Computed properties of Sc3InGa2N6 (Pmmm)

This crystal was derived from Sc3InAl2N6 (Pmmm; itself made from ScN by substitution) by replacing Al by Ga.

How was it computed?
HSE06: hybrid DFT (VASP), gave the structure
r2SCAN: meta-GGA DFT (VASP), relaxed for itself
PET-MAD-S 1.6: machine-learned potential, relaxed for itself

Computing times, on virtual CPUs of a shared AMD EPYC server
Method | k-points | One run
HSE06 (VASP) | 4×3×2 | 17 min on 16 CPUs
r2SCAN (VASP) | 8×6×3 | 3.8 min on 4 CPUs
PET-MAD-S 1.6 | n/a | under 1 s on 1 CPU
One run is the wall time to compute the 12-atom cell from scratch, at fixed geometry with those k-points, plus any analysis of its bands, orbitals and charges, which differs between methods. Semilocal runs correct the energies, forces and stresses of HSE06 (VASP) for a coarse k-mesh, and a single run's time leaves them out.

The HSE06 k-mesh is coarse, which can put its gap about 0.1 eV off.

Where are the atoms?
data_Sc3InGa2N6
_symmetry_space_group_name_H-M 'Pmmm'
_symmetry_Int_Tables_number 47
_cell_length_a 3.125
_cell_length_b 4.479
_cell_length_c 9.416
_cell_angle_alpha 90
_cell_angle_beta 90
_cell_angle_gamma 90
loop_
_atom_site_label
_atom_site_fract_x
_atom_site_fract_y
_atom_site_fract_z
N1 0 0.5 0
N2 0.5 0 0.1647
N3 0 0.5 0.3166
N4 0.5 0 0.5
Ga1 0.5 0.5 0.1622
Sc1 0 0 0
Sc2 0 0 0.3267
In1 0.5 0.5 0.5

What does the calculation predict?
Band gap (eV): HSE06 gives 1.32, r2SCAN gives 0.56
Formation energy (eV/atom): HSE06 gives −0.988, r2SCAN gives −1.087, PET-MAD-S 1.6 gives −1.113
Volume per atom (Å³): HSE06 gives 10.98, r2SCAN gives 11.08, PET-MAD-S 1.6 gives 10.99
Bulk modulus (GPa): PET-MAD-S 1.6 gives 204
Harmonic-mean electron mass (m_e): r2SCAN gives 0.218

In HSE06 the gap is indirect; the conduction edge is mainly Ga s and In s. PBEsol in the program VASP disagrees on the band gap, giving 0.05 eV.

What is known of its stability?
At 0 K, PBEsol in the program VASP finds it unstable, with imaginary vibration at the zone centre (down to 115i cm⁻¹).